Relaxed structures: Mg2FeH6

Hydrostatic pressure was applied to Mg2FeH6. The atoms and the lattice relaxed at each pressure.

Mg2FeH6 (Fm-3m), at 5 GPa, relaxed in PBEsol (VASP):
{"group": "Fm-3m", "cell": {"a": 6.224}, "sites": [["Fe", "4a", 0, 0, 0], ["H", "24e", 0, 0, 0.2481], ["Mg", "8c", 0.25, 0.25, 0.25]]}

Mg2FeH6 (Fm-3m), at 5 GPa, relaxed in LDA (ABINIT):
{"group": "Fm-3m", "cell": {"a": 6.175}, "sites": [["Fe", "4a", 0, 0, 0], ["H", "24e", 0, 0, 0.248], ["Mg", "8c", 0.25, 0.25, 0.25]]}

Mg2FeH6 (Fm-3m), at 5 GPa, relaxed in r2SCAN (VASP):
{"group": "Fm-3m", "cell": {"a": 6.236}, "sites": [["Fe", "4a", 0, 0, 0], ["H", "24e", 0, 0, 0.2466], ["Mg", "8c", 0.25, 0.25, 0.25]]}

Mg2FeH6 (Fm-3m), at 10 GPa, relaxed in PBEsol (VASP):
{"group": "Fm-3m", "cell": {"a": 6.133}, "sites": [["Fe", "4a", 0, 0, 0], ["H", "24e", 0, 0, 0.2508], ["Mg", "8c", 0.25, 0.25, 0.25]]}

Mg2FeH6 (Fm-3m), at 10 GPa, relaxed in LDA (ABINIT):
{"group": "Fm-3m", "cell": {"a": 6.087}, "sites": [["Fe", "4a", 0, 0, 0], ["H", "24e", 0, 0, 0.2506], ["Mg", "8c", 0.25, 0.25, 0.25]]}

Mg2FeH6 (Fm-3m), at 10 GPa, relaxed in r2SCAN (VASP):
{"group": "Fm-3m", "cell": {"a": 6.145}, "sites": [["Fe", "4a", 0, 0, 0], ["H", "24e", 0, 0, 0.2491], ["Mg", "8c", 0.25, 0.25, 0.25]]}

Mg2FeH6 (Fm-3m), at 20 GPa, relaxed in PBEsol (VASP):
{"group": "Fm-3m", "cell": {"a": 5.987}, "sites": [["Fe", "4a", 0, 0, 0], ["H", "24e", 0, 0, 0.255], ["Mg", "8c", 0.25, 0.25, 0.25]]}

Mg2FeH6 (Fm-3m), at 20 GPa, relaxed in LDA (ABINIT):
{"group": "Fm-3m", "cell": {"a": 5.946}, "sites": [["Fe", "4a", 0, 0, 0], ["H", "24e", 0, 0, 0.2548], ["Mg", "8c", 0.25, 0.25, 0.25]]}

Mg2FeH6 (Fm-3m), at 20 GPa, relaxed in r2SCAN (VASP):
{"group": "Fm-3m", "cell": {"a": 6.001}, "sites": [["Fe", "4a", 0, 0, 0], ["H", "24e", 0, 0, 0.2532], ["Mg", "8c", 0.25, 0.25, 0.25]]}
